Tetragonal V2Ru4ZnSi from first principles

V2Ru4ZnSi was built from VRu2Si (Fm-3m) by making a 2 + 2 superlattice of Si and Zn (001) planes (on the ordered crystal's own axes).

VASP relaxed the cell in r2SCAN, with PBE PAW potentials (Si, V_sv, Zn, Ru_pv), a 500 eV cutoff, Gaussian smearing of 0.1 eV. That geometry also served for AM05 (Quantum ESPRESSO). A copy was also relaxed with PBEsol (VASP).

Computing times, on virtual CPUs of a shared Intel Xeon server
Method | k-points | One run
r2SCAN (VASP) | 7×7×3 | not given
PBEsol (VASP) | 7×7×3 | not given
AM05 (Quantum ESPRESSO) | 7×7×3 | 8.9 min on 4 CPUs
TM (VASP) | 7×7×3 | not given
MS2 (VASP) | 7×7×3 | not given
One run is the wall time to compute the 16-atom cell from scratch, at fixed geometry with those k-points, plus any analysis of its bands, orbitals and charges, which differs between methods.

Optical values are for the mean permittivity over polarisations, from direct transitions, broadened by 0.1 eV or more, and lack excitons, local fields and phonons. They have a k-mesh of their own (10×10×4), which can leave them a few per cent off. Free electrons have Gaussian fillings of 0.2 eV here, and an assumed damping of 0.1 eV. In tests on known metals, the reflectance of orange or red light was typically 5 points off, but up to 30 in coloured ones such as copper and gold. In tests on known crystals, the index and extinction at 193 nm were typically 0.1 off, and at times 0.6. The density of states is a broadened average over interpolated bands, and can be 20% or more from the value at the Fermi level itself.

The crystal is tetragonal (P4/nmm). Its primitive cell in fractional coordinates:
a, b, c = 4.186, 4.186, 11.92 Å; α, β, γ = 90°, 90°, 90°
Zn 0.5 0.5 0.9974
Zn 0 0 0.2526
Si 0.5 0.5 0.5007
Si 0 0 0.7493
V 0 0 0.0057
V 0 0 0.4959
V 0.5 0.5 0.2443
V 0.5 0.5 0.7541
Ru 0.5 0 0.125
Ru 0.5 0 0.625
Ru 0 0.5 0.3816
Ru 0 0.5 0.8684
Ru 0 0.5 0.125
Ru 0 0.5 0.625
Ru 0.5 0 0.3816
Ru 0.5 0 0.8684

Property | r2SCAN | PBEsol | AM05
Formation energy (eV/atom) | −0.548 | −0.469 | n/a
Volume per atom (Å³) | 13.06 | 12.87 | n/a
Reflectance at 589 nm (%) | 64.2 | 65.3 | n/a
Refractive index at 589 nm | 6.33 | 5.81 | n/a
Extinction coefficient at 193 nm | 2.45 | 2.33 | n/a
Density of states within 0.4 eV of E_F (states/eV per atom) | 0.26 | 0.34 | 0.34

It has no band gap in r2SCAN, and the states at the Fermi level are mainly V d and Ru d.